Relaxed structures: Ca2Al3Si4

In Ca2Al3Si4, one Ca atom in 8 (site 1 of 2) was replaced by Na, Mg or La. All runs used one cell of 36 atoms, in which the atoms and the lattice relaxed.

Ca2Al3Si4 (P21), relaxed in PBEsol:
{"group": "P2_1", "cell": {"a": 5.627, "b": 7.908, "c": 7.906, "beta": 110.77}, "sites": [["Al", "2a", 0.0768, 0.0838, 0.1512], ["Al", "2a", 0.26, 0.0685, 0.5202], ["Al", "2a", 0.4504, 0.0368, 0.9025], ["Ca", "2a", 0.1377, 0.5057, 0.2745], ["Ca", "2a", 0.348, 0.6956, 0.6974], ["Si", "2a", 0.0934, 0.3406, 0.6265], ["Si", "2a", 0.2053, 0.3054, 0.9551], ["Si", "2a", 0.2487, 0.8044, 0.0446], ["Si", "2a", 0.4662, 0.8404, 0.3732]]}

Na substituting for Ca (site 1 of 2) in Ca2Al3Si4 (P21), 1 in 8, relaxed in PBEsol:
36
Lattice="2.823 -7.3868 0.0059 5.6442 -0.0071 7.8961 -5.6441 -0.0056 7.896" pbc="T T T"
Al 2.815 -6.291 0.678
Si -1.284 -0.356 2.437
Si 1.268 -0.35 2.427
Si 1.595 -2.758 2.654
Na 2.823 -5.294 3.916
Al 0.052 -6.605 4.269
Al 0.014 -3.805 4.475
Al 0.006 -1.059 4.638
Ca 2.816 -2.26 5.455
Ca -2.816 -2.214 5.468
Si -1.535 -7.052 6.388
Si 7.166 -7.057 6.384
Si 1.536 -7.045 6.41
Si 4.122 -7.048 6.407
Si -1.237 -4.625 6.615
Si 1.231 -4.635 6.618
Si 4.413 -4.637 6.622
Ca 0.001 -2.052 7.935
Ca 5.642 -2.057 7.926
Al -2.817 -0.759 8.204
Al 2.815 -0.771 8.202
Al -2.822 -3.57 8.414
Al 2.822 -3.582 8.421
Al 2.833 -6.299 8.61
Ca -0.01 -5.18 9.435
Ca 5.657 -5.174 9.438
Si -1.279 -0.35 10.338
Si 1.297 -0.357 10.351
Si -1.584 -2.761 10.56
Si 1.586 -2.781 10.568
Si 4.051 -2.784 10.559
Ca 2.824 -5.37 11.898
Al -0.045 -6.641 12.151
Al -0.016 -3.849 12.369
Al -0.008 -1.12 12.545
Si 1.239 -4.634 14.512

Na substituting for Ca (site 1 of 2) in Ca2Al3Si4 (P21), 1 in 8, relaxed in r2SCAN:
36
Lattice="2.8731 -7.4118 0.0003 5.7444 -0.0012 7.8799 -5.7446 0.0002 7.88" pbc="T T T"
Al 2.869 -6.37 0.75
Si -1.315 -0.388 2.493
Si 1.308 -0.384 2.484
Si 1.649 -2.794 2.596
Na 2.875 -5.299 3.906
Al 0.057 -6.572 4.272
Al 0.015 -3.766 4.414
Al 0.008 -0.983 4.709
Ca -2.867 -2.176 5.403
Ca 2.867 -2.227 5.392
Si -1.538 -7.035 6.429
Si 1.532 -7.028 6.45
Si 7.266 -7.04 6.428
Si 4.225 -7.03 6.451
Si -1.235 -4.611 6.547
Si 1.226 -4.622 6.546
Si 4.517 -4.624 6.549
Ca -0.001 -2.065 7.896
Ca 5.742 -2.069 7.895
Al -2.87 -0.812 8.208
Al 2.867 -0.827 8.208
Al -2.873 -3.629 8.35
Al 2.872 -3.642 8.354
Al 2.878 -6.38 8.659
Ca -0.01 -5.231 9.363
Ca 5.757 -5.23 9.363
Si -1.326 -0.382 10.373
Si 1.338 -0.387 10.384
Si -1.638 -2.791 10.486
Si 1.64 -2.805 10.488
Si 4.098 -2.807 10.479
Ca 2.875 -5.365 11.854
Al -0.05 -6.6 12.141
Al -0.015 -3.802 12.292
Al -0.009 -1.045 12.597
Si 1.235 -4.614 14.429

Na substituting for Ca (site 1 of 2) in Ca2Al3Si4 (P21), 1 in 8, relaxed in HSE06:
36
Lattice="2.8694 -7.431 -0.0029 5.738 0.0026 7.9033 -5.7395 0.0028 7.9044" pbc="T T T"
Al 2.866 -6.383 0.78
Si -1.314 -0.417 2.515
Si 1.307 -0.413 2.507
Si 1.646 -2.813 2.594
Na 2.871 -5.313 3.917
Al 0.057 -6.592 4.272
Al 0.017 -3.787 4.409
Al 0.008 -0.988 4.748
Ca -2.865 -2.175 5.406
Ca 2.863 -2.226 5.391
Si -1.539 -7.023 6.462
Si 1.532 -7.016 6.477
Si 4.213 -7.016 6.48
Si 7.26 -7.025 6.459
Si -1.233 -4.609 6.556
Si 1.224 -4.619 6.555
Si 4.511 -4.619 6.557
Ca -0.002 -2.065 7.921
Ca 5.736 -2.068 7.922
Al -2.865 -0.806 8.224
Al 2.862 -0.818 8.221
Al -2.871 -3.627 8.36
Al 2.868 -3.637 8.362
Al 2.873 -6.391 8.709
Ca -0.011 -5.245 9.376
Ca 5.749 -5.243 9.375
Si -1.324 -0.406 10.42
Si 1.334 -0.412 10.433
Si -1.637 -2.808 10.508
Si 1.637 -2.821 10.509
Si 4.093 -2.821 10.5
Ca 2.87 -5.375 11.891
Al -0.052 -6.617 12.166
Al -0.018 -3.821 12.31
Al -0.009 -1.044 12.663
Si 1.231 -4.608 14.461

Mg substituting for Ca (site 1 of 2) in Ca2Al3Si4 (P21), 1 in 8, relaxed in PBEsol:
36
Lattice="2.8135 -7.3723 -0.0001 5.6162 -0.004 7.9097 -5.6148 0.0048 7.9088" pbc="T T T"
Al 2.809 -6.264 0.689
Si -1.277 -0.358 2.448
Si 1.275 -0.352 2.418
Si 1.593 -2.789 2.661
Mg 2.81 -5.298 3.87
Al 0.084 -6.588 4.272
Al 5.531 -6.623 4.264
Al 0.034 -3.802 4.482
Al 0.035 -1.041 4.624
Ca 2.807 -2.266 5.46
Ca -2.791 -2.195 5.469
Si -1.53 -7.031 6.388
Si 1.56 -7.024 6.381
Si 4.106 -7.025 6.411
Si 7.143 -7.04 6.394
Si -1.208 -4.611 6.631
Si 1.26 -4.624 6.62
Si 4.366 -4.624 6.625
Ca 0.008 -2.031 7.954
Ca 5.62 -2.049 7.951
Al 2.808 -0.757 8.219
Al -2.792 -0.721 8.203
Al 2.81 -3.562 8.439
Al -2.802 -3.537 8.422
Al 2.8 -6.269 8.608
Ca 5.64 -5.168 9.463
Ca -0.026 -5.141 9.476
Si -1.291 -0.328 10.353
Si 1.275 -0.338 10.362
Si -1.587 -2.76 10.588
Si 1.573 -2.761 10.592
Si 4.039 -2.79 10.575
Ca 2.808 -5.358 11.937
Al -0.036 -3.838 12.395
Al -0.013 -1.115 12.557
Si 1.224 -4.612 14.538

Mg substituting for Ca (site 1 of 2) in Ca2Al3Si4 (P21), 1 in 8, relaxed in r2SCAN:
36
Lattice="2.8788 -7.4023 -0.0152 5.7323 0.0066 7.8682 -5.7324 0.0259 7.8683" pbc="T T T"
Al 2.867 -6.367 0.787
Si -1.324 -0.405 2.53
Si 1.324 -0.414 2.483
Si 1.653 -2.852 2.555
Mg 2.863 -5.258 3.86
Al 5.589 -6.561 4.268
Al 0.121 -6.525 4.274
Al 0.032 -3.723 4.376
Al 0.05 -0.867 4.715
Ca 2.871 -2.196 5.347
Ca -2.835 -2.131 5.349
Si -1.5 -6.995 6.435
Si 1.551 -6.991 6.439
Si 7.259 -7.017 6.429
Si 4.26 -6.997 6.494
Si -1.196 -4.581 6.506
Si 1.275 -4.596 6.484
Si 4.484 -4.602 6.494
Ca 5.745 -2.072 7.869
Ca 0.018 -2.043 7.862
Al -2.847 -0.797 8.201
Al 2.891 -0.845 8.229
Al -2.857 -3.602 8.296
Al 2.874 -3.642 8.316
Al 2.84 -6.371 8.671
Ca -0.029 -5.203 9.334
Ca 5.749 -5.245 9.319
Si -1.65 -2.794 10.447
Si 1.634 -2.784 10.44
Si 4.092 -2.82 10.422
Si -1.376 -0.362 10.396
Si 1.327 -0.366 10.391
Ca 2.861 -5.346 11.837
Al -0.028 -3.751 12.251
Al 0.002 -0.997 12.603
Si 1.23 -4.576 14.374

Mg substituting for Ca (site 1 of 2) in Ca2Al3Si4 (P21), 1 in 8, relaxed in HSE06:
36
Lattice="2.8642 -7.4195 -0.018 5.7263 0.0184 7.8978 -5.7272 0.0198 7.8985" pbc="T T T"
Al 2.872 -6.372 0.83
Si -1.321 -0.442 2.534
Si 1.33 -0.441 2.519
Si 1.651 -2.866 2.563
Mg 2.866 -5.263 3.893
Al 0.123 -6.56 4.271
Al 5.606 -6.584 4.267
Al 0.024 -3.753 4.382
Al 0.019 -0.891 4.741
Ca 2.851 -2.196 5.357
Ca -2.849 -2.142 5.365
Si -1.534 -6.991 6.465
Si 1.537 -6.978 6.472
Si 4.208 -6.978 6.493
Si 7.248 -6.994 6.471
Si -1.209 -4.585 6.527
Si 1.255 -4.59 6.511
Si 4.467 -4.592 6.507
Ca 5.725 -2.06 7.909
Ca 0.002 -2.041 7.897
Al -2.859 -0.791 8.222
Al 2.862 -0.819 8.23
Al -2.864 -3.605 8.32
Al 2.863 -3.624 8.329
Al 2.854 -6.369 8.717
Ca 5.748 -5.245 9.349
Ca -0.023 -5.218 9.364
Si -1.351 -0.384 10.426
Si 1.333 -0.389 10.443
Si -1.645 -2.807 10.481
Si 1.633 -2.801 10.475
Si 4.089 -2.834 10.453
Ca 2.863 -5.359 11.886
Al -0.03 -3.772 12.282
Al -0.015 -1.003 12.668
Si 1.21 -4.569 14.422

La substituting for Ca (site 1 of 2) in Ca2Al3Si4 (P21), 1 in 8, relaxed in PBEsol:
36
Lattice="2.8327 -7.3942 -0.0185 5.658 0.017 7.905 -5.6565 0.0233 7.9039" pbc="T T T"
Al 2.825 -6.28 0.642
Si -1.319 -0.319 2.389
Si 1.31 -0.32 2.385
Si 1.559 -2.738 2.704
La 2.831 -5.382 3.969
Al -0.035 -6.67 4.224
Al -0.027 -3.828 4.502
Al -0.004 -1.121 4.601
Ca -2.825 -2.228 5.504
Ca 2.835 -2.205 5.51
Si 1.546 -7.052 6.345
Si 4.115 -7.054 6.344
Si 7.213 -7.054 6.326
Si -1.531 -7.045 6.336
Si -1.254 -4.616 6.649
Si 1.237 -4.618 6.639
Si 4.43 -4.619 6.641
Ca 0.004 -2.006 7.948
Ca 5.659 -2.008 7.934
Al -2.829 -0.711 8.195
Al 2.837 -0.703 8.186
Al 2.832 -3.531 8.447
Al -2.826 -3.535 8.465
Al 2.831 -6.263 8.556
Ca 0.02 -5.137 9.427
Ca 5.64 -5.132 9.434
Si -1.297 -0.302 10.314
Si 1.296 -0.3 10.304
Si -1.561 -2.728 10.598
Si 1.578 -2.73 10.586
Si 4.085 -2.722 10.597
Ca 2.832 -5.324 11.866
Al 0.035 -6.635 12.132
Al 0.031 -3.798 12.402
Al 0.018 -1.079 12.5
Si 1.263 -4.6 14.551

La substituting for Ca (site 1 of 2) in Ca2Al3Si4 (P21), 1 in 8, relaxed in r2SCAN:
36
Lattice="2.9298 -7.4144 -0.0129 5.837 0.0056 7.8205 -5.8375 0.0226 7.8208" pbc="T T T"
Al 2.903 -6.457 0.785
Si -1.505 -0.379 2.499
Si 1.473 -0.38 2.485
Si 1.625 -2.792 2.569
La 2.917 -5.389 3.866
Al -0.051 -6.541 4.257
Al -0.024 -3.736 4.371
Al 0.011 -1.014 4.675
Ca -2.903 -2.154 5.333
Ca 2.939 -2.132 5.326
Si -1.492 -7.012 6.413
Si 1.547 -7.021 6.39
Si 4.319 -7.022 6.403
Si 7.394 -7.027 6.378
Si -1.253 -4.591 6.477
Si 1.254 -4.592 6.469
Si 4.606 -4.596 6.473
Ca 5.85 -2.06 7.805
Ca 0.013 -2.046 7.824
Al 2.932 -0.835 8.143
Al -2.895 -0.845 8.166
Al -2.909 -3.666 8.305
Al 2.921 -3.647 8.281
Al 2.909 -6.423 8.611
Ca 0.018 -5.222 9.224
Ca 5.807 -5.225 9.229
Si -1.428 -0.361 10.345
Si 1.406 -0.366 10.315
Si -1.621 -2.785 10.384
Si 1.639 -2.79 10.374
Si 4.193 -2.785 10.386
Ca 2.916 -5.312 11.694
Al 0.034 -6.511 12.083
Al 0.032 -3.707 12.196
Al 0.036 -0.958 12.51
Si 1.277 -4.586 14.294

La substituting for Ca (site 1 of 2) in Ca2Al3Si4 (P21), 1 in 8, relaxed in HSE06:
36
Lattice="2.8752 -7.3982 -0.0081 5.8279 0.0386 7.86 -5.8258 -0.0199 7.8587" pbc="T T T"
Al 2.963 -6.426 0.801
Si -1.402 -0.396 2.451
Si 1.516 -0.388 2.549
Si 1.648 -2.794 2.59
La 2.935 -5.388 3.916
Al -0.001 -6.576 4.26
Al -0.036 -3.757 4.384
Al -0.089 -1.022 4.722
Ca -2.983 -2.182 5.366
Ca 2.847 -2.117 5.37
Si -1.612 -7.013 6.393
Si 4.202 -6.992 6.414
Si 1.429 -6.999 6.459
Si 7.245 -6.969 6.469
Si -1.298 -4.602 6.495
Si 1.204 -4.582 6.507
Si 4.549 -4.571 6.501
Ca -0.052 -2.047 7.871
Ca 5.772 -2.023 7.851
Al -2.982 -0.85 8.184
Al 2.847 -0.811 8.192
Al -2.931 -3.667 8.325
Al 2.888 -3.621 8.312
Al 2.962 -6.402 8.674
Ca 0.047 -5.231 9.271
Ca 5.835 -5.201 9.282
Si -1.355 -0.387 10.336
Si -1.64 -2.804 10.426
Si 1.657 -2.79 10.437
Si 4.18 -2.762 10.433
Si 1.455 -0.379 10.42
Ca 2.934 -5.307 11.769
Al 0.078 -6.543 12.125
Al 0.01 -3.727 12.25
Al -0.081 -0.967 12.588
Si 1.223 -4.578 14.378
